Computed properties of YVAl6 (Cmcm)

This crystal was derived from YVAl6 (I4mm; itself made from HfAl3 by substitution) by rearranging the V and Y atoms into a pattern of space group Amm2.

Method
PBEsol: plane-wave DFT (Quantum ESPRESSO), gave the structure
PET-OMAD-S: machine-learned potential, relaxed for itself

Computing times, on virtual CPUs of a shared server
Method | k-points | One run
PBEsol (Quantum ESPRESSO) | 6×6×6 | 2.7 min on 8 CPUs
r2SCAN (VASP) | 6×6×6 | not given
PET-OMAD-S | n/a | under 1 s on 1 CPU
One run is the wall time to compute the 16-atom cell from scratch, at fixed geometry with those k-points, plus any analysis of its bands, orbitals and charges, which differs between methods.

The density of states is a broadened average over interpolated bands, and can be 20% or more from the value at the Fermi level itself.

Structure
data_YVAl6
_symmetry_space_group_name_H-M 'Cmcm'
_symmetry_Int_Tables_number 63
_cell_length_a 5.641
_cell_length_b 16.864
_cell_length_c 5.599
_cell_angle_alpha 90
_cell_angle_beta 90
_cell_angle_gamma 90
loop_
_atom_site_label
_atom_site_fract_x
_atom_site_fract_y
_atom_site_fract_z
Al1 0 0.125 0.25
Al2 0 0.374 0.25
Al3 0.25 0.25 0
Al4 0.2379 0 0
V1 0 0.1335 0.75
Y1 0 0.6285 0.25

Properties
Property | PBEsol | PET-OMAD-S
Formation energy (eV/atom) | −0.224 | −0.200
Volume per atom (Å³) | 16.64 | 16.67
Bulk modulus (GPa) | n/a | 90
Density of states within 0.4 eV of E_F (states/eV per atom) | 0.43 | n/a

It has no band gap in PBEsol.

Stability
At 0 K, PET-OMAD-S finds no imaginary vibration in a supercell of 64 atoms. In PBEsol another ordering, of space group Fmm2, lies 52 meV/atom lower.